V3W3N4 (P4mm)

The starting structure is that of Ta3Mo3N4 (P4mm), with Mo replaced by W and Ta replaced by V.

Method
Structure relaxed by r2SCAN in our DFT code. Also run on that structure: the hybrid HSE06 (our DFT code). Relaxed separately: PBEsol (our DFT code) and the machine-learned potential PET-MAD-S 1.6.

Computing times, on virtual CPUs of a shared AMD EPYC server
Method | k-points | One run
r2SCAN (our DFT code) | 11×11×3 | 51 s on 1 CPU
r2SCAN (VASP) | 11×11×3 | not given
PBEsol (our DFT code) | 11×11×3 | 27 s on 1 CPU
r2SCAN+SOC (our DFT code) | 11×11×3 | 94 s on 1 CPU
MS-B86bl (VASP) | 11×11×3 | not given
HSE06 (our DFT code) | 10×10×3 | 60 s on 4 CPUs
PET-MAD-S 1.6 | n/a | under 1 s on 1 CPU
PBEsol+DMFT (w2dynamics) | 12×12×4 | not given
One run is the wall time to compute the 10-atom cell from scratch, at fixed geometry with those k-points, plus any analysis of its bands, orbitals and charges, which differs between methods. DMFT's k-points and times are for primitive cells, which can have fewer atoms, and one run covers its bands and all the iterations of its loop.

HSE06 tends to make a metal's bands too wide and its moments too large, so a GGA is often nearer to measurement. The density of states is a broadened average over interpolated bands, and can be 20% or more from the value at the Fermi level itself.

Properties
Property | r2SCAN | HSE06 | PBEsol | PET-MAD-S 1.6
Formation energy (eV/atom) | −0.721 | n/a | −0.761 | −0.747
Volume per atom (Å³) | 10.39 | n/a | 10.24 | 10.43
Bulk modulus (GPa) | n/a | n/a | 343 | 289
Density of states at E_F (states/eV per atom) | 0.44 | 0.33 | 0.45 | n/a
Shear modulus (GPa) | n/a | n/a | 190 | 128
Debye temperature from elasticity (K) | n/a | n/a | 599 | 496
Highest phonon at Γ (cm⁻¹) | n/a | n/a | 644 | 645

It has no band gap in r2SCAN, and the states at the Fermi level are mainly V d and W d. It has none in HSE06 either. Dynamical mean-field theory (PBEsol+DMFT in w2dynamics; U = 5.8 eV and J = 0.64 eV on V d; a static U of 6 eV on N p) describes the paramagnet at 600 K. Such results depend on U and J, and some true Mott insulators stay metals. The paramagnet is a Fermi liquid. It has a mass enhancement of 1.2 and no large unscreened d moment.

Stability
At 0 K, PBEsol finds no imaginary vibration at the zone centre, though PET-MAD-S 1.6 finds it unstable, with imaginary vibration in a supercell of 40 atoms (down to 151i cm⁻¹).

Structure
The crystal is tetragonal (P4mm). Its primitive cell in extended XYZ format, in Å:
10
Lattice="2.8968 0 0 0 2.8968 0 0 0 12.3821" pbc="T T T"
N 1.448 1.448 4.055
N 0 0 10.223
N 0 0 2.203
N 1.448 1.448 8.326
V 0 0 8.103
V 0 0 4.389
V 1.448 1.448 10.429
W 0 0 12.319
W 1.448 1.448 6.219
W 1.448 1.448 1.835